Relaxed structures: PbSnZr2O6

In PbSnZr2O6, every Pb atom was replaced by Ca, Sr or Ba. Each began in the structure of PbSnZr2O6, and the atoms and the lattice relaxed within its symmetry.

CaSnZr2O6 (P4/mmm), held on the lattice of PbSnZr2O6, relaxed in PBEsol (ABINIT):
{"group": "P4/mmm", "cell": {"a": 4.134, "c": 8.268}, "sites": [["Ca", "1a", 0, 0, 0], ["O", "1c", 0.5, 0.5, 0], ["O", "1d", 0.5, 0.5, 0.5], ["O", "4i", 0, 0.5, 0.2399], ["Sn", "1b", 0, 0, 0.5], ["Zr", "2h", 0.5, 0.5, 0.2474]]}
